Crystal record: NdCr4C (Cmmm)

The starting structure is that of SmCo4B (P6/mmm), with Sm replaced by Nd, Co replaced by Cr, and B replaced by C.

Method
VASP relaxed the atoms and the lattice in PBE, with PBE PAW potentials (C, Cr_pv, Nd_3), a 520 eV cutoff, Gaussian smearing of 0.1 eV and 6×6×6 k-points along the computed cell's own vectors. The spins are collinear and spin–orbit coupling is left out, so no moment has an orbital part. An atom's moment is the part within a sphere round it, so the atoms' moments needn't add up to the cell's. In a test, such moments on V to Ni lay typically 0.2 to 0.4 μB from measured ordered moments. In a test, a search of spin orders like the one below ended with antiparallel spins for three in four known antiferromagnets, and with parallel ones for seven in eight ferromagnets.

Computing times, on virtual CPUs of a shared Intel Xeon server
Method | k-points | Work | Runs | Total CPU time
PBE (VASP) | 6×6×6 | 1 cell of 24 atoms, relaxed | 18 | 61 h
A total includes any relaxation, mostly from another method's geometry, and further runs for band edges, spin states, other properties or references, whose cells and meshes can differ.

The 4f electrons of Nd are frozen in the core, as in Nd³⁺, so no computed moment includes theirs. By Hund's rules the free ion has 3.27 μB, from spin and orbit together, and a crystal's field can lower that. The PBE formation energy is against the pure elements, each relaxed by the same method, and has no fitted corrections. In a test on known compounds, such values lay typically 0.05 eV per atom from measured enthalpies, and over 0.18 in one case of ten.

Results
Net spin moment of the 24-atom cell, without the 4f electrons of Nd: PBE gives 0.01 μB
Formation energy: PBE gives 0.251 eV/atom
Volume: PBE gives 13.67 Å³ per atom

In PBE the state given has antiparallel spins that cancel, and no gap or one of under 0.1 eV. Its spins started with sizes of 3 μB on Cr. The cell was doubled to hold this order. The crystal was first relaxed from a start with parallel spins, and two other patterns of signs were then tried at that geometry. The lower lay 2 meV per atom of Cr below the first state, so it was relaxed in its turn and is the one given. The first had antiparallel spins that don't cancel, with a net moment of 1.84 μB for this cell. So small a difference leaves the true order open. The relaxation kept the symmetry of the atoms and their starting spins. Any distortions of under 0.02 Å were then averaged out. The crystal started in the space group P6/mmm and ended in Cmmm. That change may belong to this one state at 0 K, and need not be seen in a sample.

As the formation energy is positive, the crystal is unstable against its elements in this method.

Structure
The crystal is orthorhombic (Cmmm). Its 24-atom cell in JSON:
{"lattice_angstrom": [[-5.0969, 0.0, 0.0], [2.5484, -4.6679, -6.8971], [2.5484, -4.6679, 6.8971]], "species": ["C", "C", "C", "C", "Cr", "Cr", "Cr", "Cr", "Cr", "Cr", "Cr", "Cr", "Cr", "Cr", "Cr", "Cr", "Cr", "Cr", "Cr", "Cr", "Nd", "Nd", "Nd", "Nd"], "fractional": [[0.3343, 0.5843, 0.0843], [0.6657, 0.4157, 0.9157], [0.3343, 0.0843, 0.5843], [0.6657, 0.9157, 0.4157], [0.3219, 0.8219, 0.8219], [0.6781, 0.6781, 0.6781], [0.5, 0.3945, 0.1055], [0.5, 0.6487, 0.3513], [0.0, 0.3945, 0.1055], [0.5, 0.6055, 0.8945], [0.5, 0.8513, 0.1487], [0.0, 0.6055, 0.8945], [0.3219, 0.3219, 0.3219], [0.6781, 0.1781, 0.1781], [0.5, 0.8945, 0.6055], [0.5, 0.1487, 0.8513], [0.0, 0.8945, 0.6055], [0.5, 0.1055, 0.3945], [0.5, 0.3513, 0.6487], [0.0, 0.1055, 0.3945], [0.0, 0.0, 0.0], [0.0, 0.75, 0.25], [0.0, 0.5, 0.5], [0.0, 0.25, 0.75]]}

Spin moments in μB, without the 4f electrons of Nd, in the same order of atoms:
PBE: 0.00 0.00 0.00 0.00 −0.18 0.19 0.00 −1.60 0.00 0.00 1.61 0.00 0.19 −0.18 0.00 1.61 0.00 0.00 −1.60 0.00 −0.05 0.00 0.05 0.00